Relaxed structures from a DFT study of Ca on In's site in InAs (F-43m)

They can include metastable forms and reference structures, such as a clean host or a free molecule. Learned potentials proposed many of the starting structures, and made any amorphous part.

A periodic cell (As27CaIn26, charge -1), relaxed in r2SCAN+rVV10:
54
Lattice="9.1235 0 -9.1235 0 9.1235 -9.1235 9.1235 9.1235 0" pbc="T T T"
In 15.164 15.176 -18.209
As 10.615 10.651 -16.759
As 13.646 13.649 -16.73
As 16.599 16.597 -16.589
In 9.103 6.059 -15.161
In 12.136 9.19 -15.236
In 15.2 12.175 -15.202
In 15.188 18.233 -15.179
As 10.645 7.621 -13.698
As 13.671 10.647 -13.698
As 7.595 10.659 -13.694
As 10.639 13.65 -13.721
As 16.725 13.662 -13.662
As 13.683 16.719 -13.685
In 6.084 6.082 -12.162
In 12.173 6.129 -12.158
In 9.12 9.14 -12.175
In 15.214 9.203 -12.154
In 12.168 12.175 -12.168
In 9.161 15.178 -12.201
In 12.188 18.232 -12.179
In 9.113 3.055 -12.144
As 10.783 16.597 -10.765
As 4.554 10.659 -10.652
As 16.712 10.711 -10.659
As 10.656 4.585 -10.649
As 7.601 7.614 -10.646
As 13.709 7.626 -10.635
As 10.644 10.651 -10.64
As 7.605 13.706 -10.639
As 13.71 13.659 -10.642
Ca 9.073 18.032 -9.172
In 12.13 3.026 -9.107
In 6.104 3.053 -9.131
In 3.09 6.058 -9.14
In 9.126 6.092 -9.12
In 6.074 9.141 -9.126
In 12.183 9.144 -9.112
In 9.13 12.188 -9.117
As 7.598 4.584 -7.589
As 4.553 7.621 -7.6
As 10.647 7.618 -7.599
As 7.607 10.652 -7.601
As 13.701 10.662 -7.588
As 10.653 13.703 -7.594
In 9.144 3.025 -6.117
In 3.05 3.059 -6.071
In 6.092 6.128 -6.07
In 12.163 6.08 -6.082
In 9.134 9.145 -6.063
As 4.567 4.591 -4.556
As 7.612 7.627 -4.534
As 10.657 10.661 -4.543
In 6.088 3.062 -3.037

A periodic cell (As27CaIn26, charge +1), relaxed in r2SCAN+rVV10:
54
Lattice="9.1235 0 -9.1235 0 9.1235 -9.1235 9.1235 9.1235 0" pbc="T T T"
As 10.452 10.402 -16.919
As 13.575 13.577 -16.714
As 16.336 16.575 -16.336
In 12.102 9.2 -15.268
In 15.18 12.17 -15.18
In 9.046 6.088 -15.038
As 10.657 13.574 -13.799
As 10.637 7.646 -13.662
As 13.681 10.592 -13.689
As 13.684 16.709 -13.686
As 7.616 10.743 -13.614
As 16.708 13.581 -13.577
In 12.191 12.169 -12.191
In 6.106 6.102 -12.138
In 12.154 6.127 -12.148
In 9.122 9.164 -12.14
In 15.262 9.204 -12.107
In 9.098 2.951 -12.038
As 11.037 16.575 -11.031
As 13.789 13.582 -10.661
As 10.644 4.557 -10.642
As 7.616 7.622 -10.629
As 13.664 7.648 -10.633
As 4.635 10.749 -10.624
As 10.633 10.707 -10.633
As 7.66 13.88 -10.589
As 16.901 10.426 -10.464
In 3.207 6.088 -9.194
In 12.031 2.941 -9.094
In 6.207 2.956 -9.149
In 9.127 6.078 -9.12
In 6.107 9.166 -9.123
In 12.145 9.169 -9.116
In 9.126 12.252 -9.118
Ca 9.101 17.308 -9.145
In 15.041 6.083 -9.047
As 10.59 13.883 -7.654
As 7.606 4.558 -7.6
As 4.587 7.647 -7.607
As 10.633 7.625 -7.614
As 7.617 10.705 -7.608
As 13.616 10.752 -7.616
In 9.149 2.936 -6.213
In 2.995 3.225 -6.127
In 6.101 6.128 -6.09
In 12.142 6.098 -6.107
In 9.133 9.167 -6.096
In 5.973 0.246 -5.975
As 4.564 4.635 -4.559
As 7.617 7.645 -4.577
As 10.637 10.749 -4.626
In 9.209 6.078 -3.206
In 3.157 0.246 -3.143
In 6.133 3.22 -2.991

A periodic cell (As27CaIn26, atomic moments summing to 0.6 μB), relaxed in r2SCAN+rVV10:
54
Lattice="9.1235 0 -9.1235 0 9.1235 -9.1235 9.1235 9.1235 0" pbc="T T T"
As 10.517 10.521 -16.856
As 13.605 13.613 -16.721
As 16.436 16.553 -16.431
In 12.119 9.206 -15.254
In 15.193 12.178 -15.192
In 9.088 6.065 -15.089
As 10.652 13.615 -13.767
As 10.642 7.643 -13.68
As 13.678 10.629 -13.692
As 7.609 10.71 -13.654
As 13.684 16.728 -13.686
As 16.715 13.621 -13.611
In 6.092 6.103 -12.153
In 12.162 6.131 -12.155
In 9.119 9.155 -12.157
In 12.178 12.178 -12.178
In 9.101 3 -12.083
In 15.24 9.213 -12.127
As 10.94 16.552 -10.927
As 13.759 13.62 -10.653
As 10.65 4.575 -10.648
As 7.61 7.62 -10.638
As 13.684 7.643 -10.637
As 4.597 10.71 -10.636
As 10.641 10.681 -10.638
As 7.63 13.788 -10.616
As 16.829 10.551 -10.536
In 3.16 6.063 -9.153
Ca 9.092 17.622 -9.153
In 6.161 3 -9.141
In 12.077 2.984 -9.101
In 9.125 6.084 -9.122
In 15.091 6.061 -9.08
In 6.093 9.155 -9.127
In 12.16 9.156 -9.112
In 9.128 12.215 -9.119
As 7.6 4.575 -7.595
As 4.572 7.641 -7.601
As 10.638 7.62 -7.608
As 7.611 10.68 -7.604
As 13.655 10.712 -7.606
As 10.624 13.787 -7.622
In 9.149 2.984 -6.172
In 3.022 3.14 -6.096
In 6.096 6.13 -6.08
In 12.156 6.098 -6.093
In 9.135 9.155 -6.082
In 6.013 0.135 -6.009
As 4.563 4.616 -4.559
As 7.612 7.643 -4.556
As 10.641 10.709 -4.585
In 9.172 6.06 -3.152
In 3.116 0.132 -3.105
In 6.107 3.145 -3.017

A periodic cell (As27CaIn26, charge -1), relaxed in r2SCAN+rVV10:
54
Lattice="9.1235 0 -9.1235 0 9.1235 -9.1235 9.1235 9.1235 0" pbc="T T T"
In 12.118 12.12 -18.235
In 15.159 15.168 -18.214
As 10.606 10.624 -16.766
As 13.636 13.635 -16.747
As 16.593 16.599 -16.606
In 12.123 9.161 -15.256
In 9.136 12.121 -15.252
In 15.19 12.162 -15.213
In 12.16 15.189 -15.213
In 18.218 15.179 -15.188
In 15.188 18.225 -15.184
As 10.641 7.598 -13.707
As 7.597 10.641 -13.69
As 13.654 10.626 -13.723
As 10.629 13.631 -13.737
As 16.722 13.657 -13.685
As 13.681 16.712 -13.692
In 12.167 6.105 -12.161
In 9.127 9.119 -12.177
In 15.191 9.176 -12.185
In 12.167 12.159 -12.184
In 18.223 12.169 -12.166
In 9.15 15.157 -12.223
In 15.207 15.192 -12.173
In 12.194 18.226 -12.183
In 6.099 12.174 -12.149
As 10.754 16.598 -10.793
As 10.647 4.558 -10.656
As 7.603 7.596 -10.65
As 16.655 10.721 -10.714
As 13.691 13.663 -10.655
As 13.7 7.61 -10.644
As 4.56 10.641 -10.649
As 10.647 10.638 -10.646
As 7.614 13.699 -10.634
In 12.185 15.194 -9.168
Ca 9.046 18.068 -9.203
In 9.127 6.074 -9.125
In 6.083 9.125 -9.123
In 12.183 9.133 -9.115
In 9.138 12.173 -9.117
In 15.205 12.172 -9.149
As 7.597 4.558 -7.604
As 4.548 7.601 -7.616
As 10.646 7.605 -7.605
As 7.613 10.643 -7.601
As 13.701 10.655 -7.59
As 10.657 13.703 -7.602
In 3.056 3.06 -6.076
In 6.091 6.105 -6.088
In 9.143 9.136 -6.065
As 4.581 4.577 -4.551
As 7.607 7.612 -4.555
As 10.665 10.658 -4.547

A periodic cell (As64CaIn63, atomic moments summing to 0.6 μB), relaxed in r2SCAN+rVV10:
128
Lattice="-12.1647 0 12.1647 0 12.1647 12.1647 -12.1647 12.1647 0" pbc="T T T"
In -6.052 6.051 0
In -6.082 3.055 3.036
In -9.126 6.111 3.038
As -4.561 4.573 4.561
As -7.6 7.617 4.563
As -10.649 10.643 4.551
As -13.69 13.692 4.56
In -0.001 6.05 6.05
In -6.082 0.021 6.081
In -9.126 3.055 6.082
In -3.037 3.054 6.081
In -12.164 6.052 6.111
In -6.081 6.096 6.082
In -15.206 9.121 6.087
In -9.137 9.133 6.078
In -6.082 12.133 6.081
In -12.172 12.163 6.071
In -9.116 15.191 6.074
As -7.601 4.573 7.603
As -10.647 7.598 7.604
As -4.562 7.616 7.602
As -13.686 10.643 7.606
As -7.614 10.635 7.613
As -16.726 13.697 7.602
As -10.651 13.685 7.599
As -13.69 16.734 7.606
In -9.074 0.001 9.073
In -6.082 3.054 9.127
In -9.134 6.081 9.133
In -3.036 6.11 9.126
In -18.24 9.121 9.122
In -12.165 9.12 9.125
In -6.08 9.134 9.135
In -15.207 12.175 9.119
In -9.126 12.178 9.125
In -12.162 15.217 9.121
In -6.076 15.19 9.114
As -10.642 4.542 10.641
As -13.681 7.594 10.647
As -7.604 7.598 10.645
As -16.721 10.644 10.641
As -10.644 10.645 10.644
As -4.552 10.644 10.647
As -19.767 13.692 10.639
As -13.684 13.693 10.644
As -16.72 16.735 10.638
As -10.645 16.737 10.645
As -13.683 19.791 10.644
As -7.601 13.686 10.651
In -6.113 6.05 12.161
In -12.164 6.059 12.162
In -15.204 9.12 12.162
In -9.125 9.121 12.164
In -18.256 12.163 12.155
In -12.164 12.169 12.164
In -6.073 12.164 12.17
In -21.301 15.191 12.194
In -15.206 15.218 12.166
In -9.122 15.218 12.162
In -12.165 18.272 12.163
In -15.258 21.249 12.201
Ca -12.161 24.099 12.167
As -13.687 4.542 13.685
As -16.723 7.597 13.682
As -10.647 7.595 13.68
As -19.776 10.643 13.68
As -13.684 10.644 13.684
As -7.606 10.644 13.686
As -22.796 13.695 13.697
As -16.727 13.685 13.676
As -10.643 13.693 13.685
As -4.562 13.692 13.689
As -19.773 16.706 13.689
As -13.682 16.736 13.683
As -7.607 16.736 13.69
As -16.776 19.712 13.694
As -10.644 19.79 13.683
As -13.852 22.665 13.849
In -15.195 6.08 15.194
In -9.127 6.075 15.199
In -18.248 9.133 15.191
In -12.163 9.12 15.203
In -6.089 9.12 15.203
In -21.293 12.203 15.2
In -15.202 12.178 15.202
In -9.12 12.176 15.207
In -24.299 15.191 15.192
In -18.252 15.191 15.211
In -12.164 15.219 15.207
In -15.215 18.242 15.213
In -3.091 12.165 15.252
In -12.205 21.248 15.254
As -13.683 7.598 16.724
As -16.713 10.635 16.714
As -10.641 10.644 16.721
As -19.75 13.66 16.742
As -13.675 13.686 16.727
As -7.601 13.698 16.727
As -22.803 16.706 16.719
As -16.731 16.706 16.73
As -10.636 16.736 16.722
As -19.77 19.751 16.72
As -13.696 19.714 16.775
As -16.758 22.794 16.757
In -15.192 9.133 18.25
In -9.123 9.12 18.237
In -18.246 18.24 18.245
In -12.156 12.163 18.255
In -15.214 15.191 18.251
As -22.797 19.712 19.715
As -19.735 22.794 19.734
As -13.679 10.644 19.776
As -16.742 13.659 19.75
As -10.638 13.692 19.766
As -19.762 16.707 19.762
As -13.69 16.706 19.771
As -16.722 19.752 19.77
In -24.289 21.249 21.234
In -15.199 12.205 21.293
In -12.197 15.189 21.299
In -21.278 18.242 21.277
In -15.202 18.238 21.29
As -22.642 22.665 22.64
As -13.697 13.695 22.796
As -16.721 16.706 22.802
As -19.716 19.714 22.797
In -15.194 15.19 24.296
In -21.237 21.249 24.289

A periodic cell (As64CaIn63, charge -1), relaxed in r2SCAN+rVV10:
128
Lattice="-12.1647 0 12.1647 0 12.1647 12.1647 -12.1647 12.1647 0" pbc="T T T"
In -6.079 6.073 0.006
As -10.646 10.637 4.546
As -13.69 13.68 4.547
As -4.561 4.559 4.562
As -7.603 7.601 4.561
In -12.158 6.073 6.085
In -6.08 6.083 6.083
In -0.007 6.071 6.077
In -9.132 9.127 6.075
In -12.168 12.159 6.065
In -6.084 12.15 6.08
In -15.201 15.196 6.076
In -9.124 15.197 6.077
As -7.601 4.559 7.603
As -10.64 7.599 7.602
As -4.559 7.603 7.605
As -13.685 10.64 7.598
As -7.604 10.633 7.604
As -16.727 13.685 7.601
As -10.648 13.677 7.598
As -13.691 16.722 7.603
In -9.129 6.074 9.129
In -12.167 9.118 9.121
In -6.074 9.128 9.133
In -15.209 12.16 9.12
In -9.121 12.163 9.121
In -18.253 15.196 9.128
In -12.163 15.205 9.121
In -6.082 15.198 9.121
In -9.12 18.238 9.119
In -15.198 18.253 9.131
As -10.644 4.544 10.641
As -13.684 7.595 10.645
As -7.603 7.599 10.639
As -16.73 10.64 10.643
As -10.643 10.64 10.643
As -4.546 10.638 10.646
As -19.781 13.68 10.639
As -13.686 13.682 10.642
As -7.599 13.678 10.648
As -16.725 16.722 10.637
As -10.646 16.725 10.646
As -13.684 19.779 10.644
In -12.165 6.063 12.164
In -6.088 6.071 12.157
In -15.208 9.118 12.162
In -9.121 9.119 12.166
In -18.264 12.159 12.161
In -12.164 12.162 12.165
In -6.065 12.161 12.168
In -21.277 15.212 12.194
In -15.208 15.205 12.165
In -9.12 15.205 12.164
In -12.164 18.26 12.165
In -15.226 21.262 12.203
Ca -12.169 24.313 12.16
As -13.687 4.544 13.684
As -16.726 7.599 13.688
As -10.646 7.596 13.682
As -19.782 10.637 13.682
As -13.686 10.64 13.685
As -7.598 10.641 13.685
As -16.73 13.677 13.68
As -10.642 13.682 13.686
As -4.547 13.682 13.688
As -19.75 16.736 13.685
As -13.682 16.725 13.683
As -7.603 16.722 13.692
As -16.751 19.734 13.688
As -10.642 19.778 13.686
As -22.734 13.753 13.759
As -13.768 22.719 13.769
In -15.2 6.074 15.2
In -18.254 9.127 15.197
In -12.162 9.119 15.208
In -21.276 12.19 15.217
In -15.208 12.163 15.208
In -9.12 12.16 15.21
In -24.3 15.212 15.216
In -18.251 15.197 15.204
In -12.165 15.205 15.209
In -6.074 15.196 15.202
In -21.29 18.236 15.203
In -15.21 18.238 15.208
In -9.129 18.252 15.2
In -18.249 21.276 15.207
In -12.202 21.262 15.226
In -15.227 24.287 15.226
As -13.689 7.599 16.725
As -16.724 10.634 16.725
As -10.644 10.641 16.73
As -19.749 13.676 16.744
As -13.68 13.678 16.729
As -7.601 13.685 16.728
As -22.808 16.736 16.742
As -16.728 16.714 16.724
As -10.637 16.722 16.726
As -13.69 19.734 16.75
As -19.77 19.755 16.723
As -16.75 22.794 16.749
In -6.082 12.162 18.247
In -15.207 15.199 18.247
In -18.248 18.236 18.246
In -21.287 21.276 18.245
In -15.208 21.277 18.247
In -15.196 9.128 18.255
In -12.161 12.161 18.265
In -9.127 15.197 18.255
As -16.749 13.679 19.744
As -13.689 16.739 19.746
As -22.805 19.734 19.742
As -19.744 22.794 19.743
As -13.683 10.639 19.782
As -10.64 13.682 19.782
As -19.769 16.714 19.765
As -16.726 19.756 19.767
In -15.223 12.193 21.271
In -12.199 15.216 21.273
In -15.206 18.238 21.288
In -24.291 21.262 21.267
In -18.246 21.277 21.286
In -21.267 24.287 21.267
As -13.764 13.756 22.729
As -22.724 22.719 22.724
As -16.747 16.739 22.804
As -19.744 19.734 22.803
In -15.221 15.216 24.295
In -21.268 21.262 24.291

A periodic cell (As64CaIn63, charge -1), relaxed in r2SCAN+rVV10:
128
Lattice="-12.1647 0 12.1647 0 12.1647 12.1647 -12.1647 12.1647 0" pbc="T T T"
In -6.078 6.075 0.003
In -6.077 3.042 3.039
In -9.129 6.095 3.035
As -10.651 10.643 4.544
As -13.694 13.684 4.55
As -4.561 4.568 4.565
As -7.603 7.609 4.562
In -6.084 0.003 6.081
In -9.126 3.043 6.089
In -3.038 3.037 6.078
In -12.162 6.073 6.089
In -6.078 6.094 6.086
In -0.01 6.059 6.058
In -9.134 9.135 6.072
In -12.171 12.161 6.065
In -6.098 12.159 6.067
In -9.132 15.198 6.069
As -7.599 4.569 7.604
As -10.643 7.604 7.6
As -4.557 7.612 7.608
As -13.688 10.643 7.598
As -7.606 10.64 7.602
As -16.729 13.688 7.601
As -10.651 13.68 7.598
As -13.692 16.726 7.604
In -9.13 6.082 9.127
In -12.168 9.121 9.12
In -6.074 9.138 9.133
In -15.209 12.163 9.12
In -9.122 12.168 9.121
In -18.252 15.202 9.128
In -12.164 15.207 9.121
In -6.087 15.203 9.116
In -15.197 18.258 9.134
As -10.645 4.553 10.637
As -13.686 7.599 10.644
As -7.604 7.606 10.639
As -16.73 10.643 10.641
As -10.645 10.644 10.643
As -4.546 10.649 10.647
As -19.78 13.685 10.636
As -13.687 13.685 10.643
As -7.6 13.682 10.649
As -16.726 16.726 10.639
As -10.647 16.729 10.646
As -13.684 19.785 10.646
Ca -12.216 24.211 12.116
In -12.168 6.067 12.162
In -6.106 6.06 12.156
In -15.209 9.121 12.161
In -9.122 9.123 12.167
In -18.263 12.163 12.159
In -12.165 12.166 12.165
In -6.065 12.168 12.17
In -21.303 15.195 12.186
In -15.208 15.208 12.166
In -9.121 15.21 12.164
In -12.163 18.263 12.166
In -15.245 21.254 12.203
As -13.694 4.554 13.684
As -16.731 7.605 13.686
As -10.649 7.601 13.681
As -19.786 10.644 13.677
As -13.686 10.644 13.685
As -7.601 10.648 13.685
As -22.797 13.712 13.697
As -16.73 13.681 13.679
As -10.643 13.687 13.687
As -4.55 13.691 13.692
As -19.774 16.72 13.676
As -13.682 16.729 13.683
As -7.604 16.73 13.691
As -16.771 19.723 13.684
As -10.644 19.785 13.684
As -13.804 22.698 13.799
In -15.204 6.082 15.199
In -9.132 6.068 15.198
In -18.258 9.136 15.194
In -12.163 9.123 15.208
In -21.305 12.2 15.189
In -15.207 12.168 15.208
In -9.12 12.166 15.21
In -24.309 15.194 15.191
In -18.26 15.198 15.199
In -12.165 15.21 15.209
In -15.215 18.241 15.205
In -18.254 21.277 15.205
In -12.204 21.256 15.236
In -15.24 24.298 15.236
As -13.692 7.606 16.726
As -16.728 10.64 16.723
As -10.645 10.648 16.729
As -19.77 13.676 16.724
As -13.679 13.683 16.73
As -7.602 13.693 16.729
As -22.819 16.72 16.72
As -16.736 16.715 16.718
As -10.637 16.73 16.726
As -19.777 19.754 16.718
As -13.694 19.729 16.755
As -16.759 22.796 16.751
In -9.125 9.113 18.24
In -15.213 15.203 18.243
In -18.253 18.239 18.241
In -15.211 21.28 18.246
In -15.198 9.139 18.255
In -12.158 12.168 18.266
As -16.759 13.684 19.735
As -13.694 16.738 19.747
As -22.811 19.723 19.723
As -19.744 22.796 19.736
As -13.683 10.649 19.783
As -10.638 13.692 19.781
As -19.776 16.715 19.758
As -16.729 19.759 19.764
In -24.293 21.253 21.248
In -15.226 12.211 21.269
In -12.199 15.222 21.273
In -21.289 18.241 21.278
In -15.209 18.241 21.285
In -18.248 21.28 21.282
In -21.258 24.298 21.255
As -13.758 13.766 22.738
As -22.698 22.7 22.69
As -16.749 16.739 22.8
As -19.74 19.73 22.798
In -15.224 15.224 24.296
In -21.26 21.259 24.288

A periodic cell (As27CaIn26, net moment 1 μB), relaxed in HSE06:
54
Lattice="9.1235 0 -9.1235 0 9.1235 -9.1235 9.1235 9.1235 0" pbc="T T T"
As 10.53 10.532 -16.843
As 13.616 13.621 -16.723
As 16.445 16.555 -16.442
In 12.12 9.206 -15.252
In 15.192 12.172 -15.192
In 9.096 6.067 -15.094
As 10.648 13.62 -13.754
As 10.648 7.643 -13.681
As 13.679 10.625 -13.692
As 7.613 10.709 -13.655
As 13.684 16.72 -13.686
As 16.719 13.628 -13.622
In 9.121 9.152 -12.158
In 12.179 12.172 -12.178
In 9.095 3 -12.086
In 6.097 6.095 -12.148
In 12.155 6.123 -12.149
In 15.24 9.213 -12.127
As 10.93 16.555 -10.92
As 10.644 4.566 -10.643
As 7.611 7.622 -10.636
As 13.685 7.643 -10.643
As 4.594 10.709 -10.632
As 10.64 10.681 -10.639
As 13.747 13.628 -10.65
As 7.628 13.78 -10.62
As 16.82 10.559 -10.546
In 6.158 3.001 -9.148
In 12.08 2.986 -9.095
In 3.153 6.066 -9.144
In 9.125 6.082 -9.121
In 15.097 6.061 -9.091
In 6.092 9.152 -9.123
In 12.161 9.154 -9.117
In 9.128 12.212 -9.119
Ca 9.096 17.667 -9.149
As 7.605 4.566 -7.601
As 4.57 7.642 -7.596
As 10.638 7.624 -7.608
As 7.611 10.68 -7.604
As 13.658 10.71 -7.609
As 10.626 13.779 -7.618
In 9.155 2.986 -6.168
In 3.027 3.135 -6.093
In 6.101 6.123 -6.087
In 12.151 6.091 -6.097
In 9.131 9.152 -6.082
In 6.019 0.135 -6.014
As 4.564 4.622 -4.558
As 7.605 7.643 -4.556
As 10.638 10.708 -4.584
In 3.11 0.133 -3.101
In 9.161 6.061 -3.148
In 6.103 3.137 -3.021

A periodic cell (As27CaIn26, charge -1), relaxed in HSE06:
54
Lattice="9.1235 0 -9.1235 0 9.1235 -9.1235 9.1235 9.1235 0" pbc="T T T"
In 15.164 15.176 -18.209
As 10.615 10.651 -16.759
As 13.646 13.649 -16.73
As 16.599 16.597 -16.589
In 9.103 6.059 -15.161
In 12.136 9.19 -15.236
In 15.2 12.175 -15.202
In 15.188 18.233 -15.179
As 10.645 7.621 -13.698
As 13.671 10.647 -13.698
As 7.595 10.659 -13.694
As 10.639 13.65 -13.721
As 16.725 13.662 -13.662
As 13.683 16.719 -13.685
In 6.084 6.082 -12.162
In 12.173 6.129 -12.158
In 9.12 9.14 -12.175
In 15.214 9.203 -12.154
In 12.168 12.175 -12.168
In 9.161 15.178 -12.201
In 12.188 18.232 -12.179
In 9.113 3.055 -12.144
As 10.783 16.597 -10.765
As 4.554 10.659 -10.652
As 16.712 10.711 -10.659
As 10.656 4.585 -10.649
As 7.601 7.614 -10.646
As 13.709 7.626 -10.635
As 10.644 10.651 -10.64
As 7.605 13.706 -10.639
As 13.71 13.659 -10.642
Ca 9.073 18.032 -9.172
In 12.13 3.026 -9.107
In 6.104 3.053 -9.131
In 3.09 6.058 -9.14
In 9.126 6.092 -9.12
In 6.074 9.141 -9.126
In 12.183 9.144 -9.112
In 9.13 12.188 -9.117
As 7.598 4.584 -7.589
As 4.553 7.621 -7.6
As 10.647 7.618 -7.599
As 7.607 10.652 -7.601
As 13.701 10.662 -7.588
As 10.653 13.703 -7.594
In 9.144 3.025 -6.117
In 3.05 3.059 -6.071
In 6.092 6.128 -6.07
In 12.163 6.08 -6.082
In 9.134 9.145 -6.063
As 4.567 4.591 -4.556
As 7.612 7.627 -4.534
As 10.657 10.661 -4.543
In 6.088 3.062 -3.037

A periodic cell (As27CaIn26, net moment 1 μB), relaxed in HSE06:
54
Lattice="9.1235 0 -9.1235 0 9.1235 -9.1235 9.1235 9.1235 0" pbc="T T T"
In 12.084 12.098 -18.229
As 10.53 10.538 -16.835
As 13.614 13.613 -16.728
As 16.387 16.496 -16.388
In 12.129 9.208 -15.253
In 15.2 12.173 -15.199
In 9.114 6.051 -15.084
As 10.653 7.643 -13.681
As 13.682 10.634 -13.693
As 7.629 10.719 -13.654
As 10.657 13.642 -13.748
As 13.706 16.725 -13.706
As 16.725 13.619 -13.617
In 6.104 6.099 -12.158
In 12.162 6.115 -12.157
In 9.124 9.149 -12.156
In 12.18 12.179 -12.18
In 9.109 2.986 -12.089
In 15.244 9.213 -12.137
As 10.879 16.62 -10.873
As 13.685 7.644 -10.651
As 13.74 13.649 -10.659
As 10.651 4.563 -10.648
As 7.616 7.62 -10.638
As 4.597 10.699 -10.643
As 10.645 10.682 -10.641
As 7.636 13.778 -10.626
As 16.814 10.563 -10.546
In 6.155 3.023 -9.165
In 3.137 6.089 -9.165
In 15.087 6.043 -9.115
In 9.131 6.08 -9.125
In 6.093 9.149 -9.127
In 12.164 9.151 -9.119
In 9.129 12.208 -9.117
Ca 9.034 17.671 -9.081
As 7.607 4.571 -7.603
As 4.569 7.641 -7.601
As 10.643 7.622 -7.613
As 7.615 10.673 -7.607
As 13.659 10.724 -7.626
As 10.631 13.781 -7.628
In 9.168 3.007 -6.162
In 3.028 3.137 -6.1
In 6.102 6.126 -6.092
In 12.163 6.095 -6.102
In 9.138 9.15 -6.083
In 6.025 0.172 -6.023
As 4.571 4.616 -4.565
As 7.609 7.643 -4.56
As 10.652 10.7 -4.588
In 3.117 0.11 -3.107
In 9.176 6.083 -3.135
In 6.107 3.135 -3.022

A periodic cell (As27CaIn26, net moment 1 μB), relaxed in DD-RSH-CAM:
54
Lattice="9.1235 0 -9.1235 0 9.1235 -9.1235 9.1235 9.1235 0" pbc="T T T"
As 10.515 10.519 -16.858
As 13.613 13.618 -16.724
As 16.444 16.556 -16.441
In 12.115 9.211 -15.258
In 15.191 12.173 -15.191
In 9.097 6.068 -15.093
As 10.647 13.618 -13.758
As 10.65 7.645 -13.683
As 13.678 10.622 -13.692
As 7.615 10.712 -13.654
As 13.684 16.725 -13.686
As 16.72 13.625 -13.619
In 6.096 6.097 -12.15
In 9.121 9.152 -12.158
In 12.179 12.173 -12.179
In 9.095 2.995 -12.081
In 12.156 6.124 -12.15
In 15.245 9.217 -12.123
As 10.931 16.555 -10.92
As 10.646 4.566 -10.644
As 7.611 7.622 -10.636
As 13.687 7.646 -10.645
As 4.596 10.712 -10.63
As 10.64 10.681 -10.639
As 13.75 13.626 -10.649
As 7.63 13.785 -10.618
As 16.833 10.547 -10.533
In 6.163 2.997 -9.148
In 12.075 2.981 -9.094
In 3.154 6.067 -9.143
In 9.125 6.081 -9.121
In 15.096 6.062 -9.091
In 6.092 9.152 -9.123
In 12.162 9.153 -9.117
In 9.128 12.213 -9.119
Ca 9.096 17.649 -9.149
As 7.604 4.566 -7.599
As 4.568 7.644 -7.593
As 10.638 7.623 -7.608
As 7.611 10.68 -7.603
As 13.656 10.713 -7.611
As 10.624 13.784 -7.62
In 9.156 2.981 -6.173
In 3.024 3.138 -6.095
In 6.101 6.124 -6.086
In 12.153 6.093 -6.095
In 9.131 9.152 -6.081
In 6.019 0.14 -6.014
As 4.564 4.621 -4.558
As 7.603 7.646 -4.554
As 10.636 10.711 -4.585
In 3.11 0.138 -3.1
In 9.161 6.062 -3.149
In 6.106 3.14 -3.018

A periodic cell (As27CaIn26, charge -1), relaxed in DD-RSH-CAM:
54
Lattice="9.1235 0 -9.1235 0 9.1235 -9.1235 9.1235 9.1235 0" pbc="T T T"
In 15.164 15.176 -18.209
As 10.615 10.651 -16.759
As 13.646 13.649 -16.73
As 16.599 16.597 -16.589
In 9.103 6.059 -15.161
In 12.136 9.19 -15.236
In 15.2 12.175 -15.202
In 15.188 18.233 -15.179
As 10.645 7.621 -13.698
As 13.671 10.647 -13.698
As 7.595 10.659 -13.694
As 10.639 13.65 -13.721
As 16.725 13.662 -13.662
As 13.683 16.719 -13.685
In 6.084 6.082 -12.162
In 12.173 6.129 -12.158
In 9.12 9.14 -12.175
In 15.214 9.203 -12.154
In 12.168 12.175 -12.168
In 9.161 15.178 -12.201
In 12.188 18.232 -12.179
In 9.113 3.055 -12.144
As 10.783 16.597 -10.765
As 4.554 10.659 -10.652
As 16.712 10.711 -10.659
As 10.656 4.585 -10.649
As 7.601 7.614 -10.646
As 13.709 7.626 -10.635
As 10.644 10.651 -10.64
As 7.605 13.706 -10.639
As 13.71 13.659 -10.642
Ca 9.073 18.032 -9.172
In 12.13 3.026 -9.107
In 6.104 3.053 -9.131
In 3.09 6.058 -9.14
In 9.126 6.092 -9.12
In 6.074 9.141 -9.126
In 12.183 9.144 -9.112
In 9.13 12.188 -9.117
As 7.598 4.584 -7.589
As 4.553 7.621 -7.6
As 10.647 7.618 -7.599
As 7.607 10.652 -7.601
As 13.701 10.662 -7.588
As 10.653 13.703 -7.594
In 9.144 3.025 -6.117
In 3.05 3.059 -6.071
In 6.092 6.128 -6.07
In 12.163 6.08 -6.082
In 9.134 9.145 -6.063
As 4.567 4.591 -4.556
As 7.612 7.627 -4.534
As 10.657 10.661 -4.543
In 6.088 3.062 -3.037

A periodic cell (As27CaIn26, net moment 1 μB), relaxed in DD-RSH-CAM:
54
Lattice="9.1235 0 -9.1235 0 9.1235 -9.1235 9.1235 9.1235 0" pbc="T T T"
As 10.512 10.522 -16.852
As 13.601 13.601 -16.734
As 16.377 16.491 -16.378
In 12.125 9.216 -15.258
In 15.2 12.179 -15.198
In 9.115 6.046 -15.074
As 10.658 13.64 -13.755
As 10.655 7.647 -13.683
As 13.681 10.639 -13.695
As 7.635 10.723 -13.651
As 13.701 16.741 -13.702
As 16.731 13.607 -13.605
In 6.101 6.101 -12.165
In 12.166 6.119 -12.161
In 9.124 9.146 -12.154
In 12.179 12.182 -12.18
In 9.116 2.978 -12.08
In 15.248 9.222 -12.136
As 10.878 16.627 -10.874
As 10.654 4.568 -10.651
As 13.688 7.648 -10.653
As 13.745 13.649 -10.661
As 7.613 7.616 -10.64
As 4.602 10.701 -10.642
As 10.647 10.681 -10.642
As 7.642 13.787 -10.62
As 16.829 10.549 -10.53
In 6.162 3.024 -9.168
In 3.138 6.09 -9.168
In 12.074 2.967 -9.112
In 15.077 6.038 -9.116
In 9.133 6.081 -9.125
In 6.094 9.147 -9.126
In 12.163 9.147 -9.118
In 9.129 12.203 -9.117
Ca 9.028 17.634 -9.079
As 7.606 4.575 -7.601
As 4.566 7.642 -7.601
As 10.645 7.618 -7.61
As 7.613 10.673 -7.604
As 13.655 10.729 -7.633
As 10.624 13.791 -7.633
In 9.171 3.005 -6.169
In 3.024 3.144 -6.105
In 6.099 6.129 -6.089
In 12.169 6.096 -6.099
In 9.138 9.148 -6.083
In 6.024 0.187 -6.022
As 4.572 4.612 -4.564
As 7.609 7.642 -4.558
As 10.652 10.702 -4.593
In 3.115 0.12 -3.104
In 9.18 6.082 -3.138
In 6.114 3.14 -3.016
